Relaxed structures: PtSSe

In a sheet of PtSSe, every Pt atom was replaced by Zr, Sn, Hf or Re. Each began in the structure of PtSSe, and the atoms and the in-plane lattice relaxed within its symmetry.

A sheet of ReSSe, unstable to distortion according to a learned potential, relaxed in PBEsol (GPAW):
3
Lattice="3.0556 0 0 -1.5278 2.6462 0 0 0 15.5779" pbc="T T F"
Se 0 0 6.027
Re 1.528 0.882 7.919
S 0 1.764 9.491
